Relaxed structures: YScInN3

In YScInN3, every In atom was replaced by B or Al. Each began in the structure of YScInN3, and the atoms and the lattice relaxed within its symmetry.

YScInN3 (Imm2), relaxed in LDA (GPAW):
{"group": "Imm2", "cell": {"a": 3.276, "b": 4.642, "c": 9.717}, "sites": [["In", "2a", 0, 0, 0.0026], ["N", "2b", 0, 0.5, 0.0089], ["N", "2b", 0, 0.5, 0.3209], ["N", "2b", 0, 0.5, 0.6654], ["Sc", "2a", 0, 0, 0.667], ["Y", "2a", 0, 0, 0.3352]]}

YScBN3 (Imm2), unstable to distortion according to a learned potential, relaxed in LDA (GPAW):
{"group": "Imm2", "cell": {"a": 3.09, "b": 3.716, "c": 11.726}, "sites": [["B", "2a", 0, 0, 0.0531], ["N", "2b", 0, 0.5, 0.0207], ["N", "2b", 0, 0.5, 0.2842], ["N", "2b", 0, 0.5, 0.5854], ["Sc", "2a", 0, 0, 0.6673], ["Y", "2a", 0, 0, 0.3893]]}

YScAlN3 (Imm2), unstable to distortion according to a learned potential, relaxed in LDA (GPAW):
{"group": "Imm2", "cell": {"a": 3.114, "b": 4.582, "c": 9.352}, "sites": [["Al", "2a", 0, 0, 0.0019], ["N", "2b", 0, 0.5, 0.0107], ["N", "2b", 0, 0.5, 0.3427], ["N", "2b", 0, 0.5, 0.6464], ["Sc", "2a", 0, 0, 0.6655], ["Y", "2a", 0, 0, 0.3328]]}
